Relaxed structures: ScVSi4

Films of ScVSi4 with (110) faces were cut to different thicknesses. Each has the bulk's composition, and bare surfaces. Indices refer to the conventional cell of the ordered crystal (F222). The in-plane lattice was held at the bulk's, and all atoms relaxed.

The (110) surface of ScVSi4 (F222), 4.2 Å film, relaxed in PBE (GPAW):
12
Lattice="8.6429 0 0 0 4.821 0 0 0 16.4432" pbc="T T F"
Si 4.717 0.38 7.012
Sc 1.964 1.187 7.022
Si 6.271 3.3 6.995
Si 7.953 1.102 7.24
Si 2.746 3.599 7.244
V 0.117 3.59 7.843
V 4.438 2.393 8.6
Si 3.631 0.06 9.203
Si 7.068 2.384 9.2
Si 0.396 0.782 9.431
Si 1.95 2.684 9.449
Sc 6.285 4.796 9.421

The (110) surface of ScVSi4 (F222), 6.3 Å film, relaxed in PBE (GPAW):
18
Lattice="8.6429 0 0 0 4.821 0 0 0 18.5357" pbc="T T F"
Si 6.822 0.06 6.584
Si 4.196 2.65 6.588
Sc 2.047 1.213 7.071
Si 4.395 0.217 7.653
Si 6.321 2.538 7.686
V 0.004 3.789 7.918
Si 8.357 1.37 8.15
Si 2.455 3.614 8.291
V 4.366 2.382 9.268
Sc 6.385 4.792 9.268
Si 2.455 1.15 10.244
Si 8.357 3.393 10.386
V 0.004 0.975 10.617
Si 6.321 2.225 10.85
Si 4.395 4.547 10.883
Sc 2.047 3.55 11.465
Si 4.196 2.114 11.948
Si 6.822 4.703 11.951

The (110) surface of ScVSi4 (F222), 8.4 Å film, relaxed in PBE (GPAW):
24
Lattice="8.6429 0 0 0 4.821 0 0 0 20.6283" pbc="T T F"
Si 6.38 4.312 6.586
Si 4.367 2.678 6.718
Sc 2.111 1.303 6.924
V 8.565 3.602 7.542
Si 4.414 0.378 7.779
Si 6.46 2.367 8.08
Si 2.399 3.69 8.214
Si 8.639 1.187 8.485
V 4.334 2.409 9.416
Sc 6.466 4.803 9.413
Si 2.148 1.163 9.774
Si 8.538 3.433 10.013
Si 4.217 0.111 10.615
Si 6.47 2.381 10.854
V 0.012 1.135 11.213
Sc 2.145 3.562 11.215
Si 4.318 2.357 12.143
Si 6.721 4.675 12.415
Si 2.139 1.177 12.549
Si 0.092 3.166 12.849
V 4.243 4.763 13.086
Sc 6.433 2.241 13.704
Si 0.045 0.866 13.91
Si 2.059 4.053 14.043
